Relaxed structures: K2TlIn

Films of K2TlIn with (110) faces were cut to different thicknesses. Each has the bulk's composition, and bare surfaces. The in-plane lattice was held at the bulk's, and all atoms relaxed.

The (110) surface of K2TlIn (F-43m), 5.8 Å film, relaxed in PBE (Quantum ESPRESSO):
8
Lattice="8.1983 0 0 0 5.7971 0 0 0 15.8983" pbc="T T F"
K 1.275 0 5.675
K 4.857 2.899 5.705
Tl 6.529 0 7.518
In 7.834 2.899 7.532
In 3.735 0 8.366
Tl 2.43 2.899 8.38
K 0.758 0 10.193
K 5.375 2.899 10.223

The (110) surface of K2TlIn (F-43m), 8.7 Å film, relaxed in PBE (Quantum ESPRESSO):
12
Lattice="8.1983 0 0 0 5.7971 0 0 0 18.7965" pbc="T T F"
K 0.897 0 4.76
K 4.179 2.899 6.129
In 0.178 2.899 6.844
Tl 6.431 0 7.044
K 0.749 0 9.398
In 4.253 0 9.398
Tl 2.398 2.899 9.398
K 6.123 2.899 9.398
Tl 6.431 0 11.752
In 0.178 2.899 11.952
K 4.179 2.899 12.668
K 0.897 0 14.037

The (110) surface of K2TlIn (F-43m), 11.6 Å film, relaxed in PBE (Quantum ESPRESSO):
16
Lattice="8.1983 0 0 0 5.7971 0 0 0 21.6948" pbc="T T F"
K 1.254 0 3.841
K 4.873 2.899 3.879
Tl 6.543 0 5.741
In 7.823 2.899 5.751
In 3.722 0 6.527
Tl 2.441 2.899 6.556
K 0.768 0 8.456
K 5.369 2.899 8.484
K 1.27 0 13.21
K 4.867 2.899 13.239
Tl 6.54 0 15.139
In 7.822 2.899 15.167
In 3.724 0 15.944
Tl 2.444 2.899 15.954
K 0.774 0 17.816
K 5.353 2.899 17.854
